Relaxed structures: SnTe

In SnTe, every Te atom was replaced by S or Se. Each began in the structure of SnTe, and the atoms and the lattice relaxed within its symmetry.

SnTe (Fm-3m), relaxed in PW91 (GPAW):
{"group": "Fm-3m", "cell": {"a": 6.394}, "sites": [["Sn", "4a", 0, 0, 0], ["Te", "4b", 0, 0, 0.5]]}

SnS (Fm-3m), unstable to distortion according to a learned potential, relaxed in PW91 (GPAW):
{"group": "Fm-3m", "cell": {"a": 5.832}, "sites": [["S", "4b", 0, 0, 0.5], ["Sn", "4a", 0, 0, 0]]}

SnS (Fm-3m), unstable to distortion according to a learned potential, relaxed in optB88-vdW (SIESTA):
{"group": "Fm-3m", "cell": {"a": 5.899}, "sites": [["S", "4b", 0, 0, 0.5], ["Sn", "4a", 0, 0, 0]]}

SnSe (Fm-3m), relaxed in PW91 (GPAW):
{"group": "Fm-3m", "cell": {"a": 6.043}, "sites": [["Se", "4b", 0, 0, 0.5], ["Sn", "4a", 0, 0, 0]]}
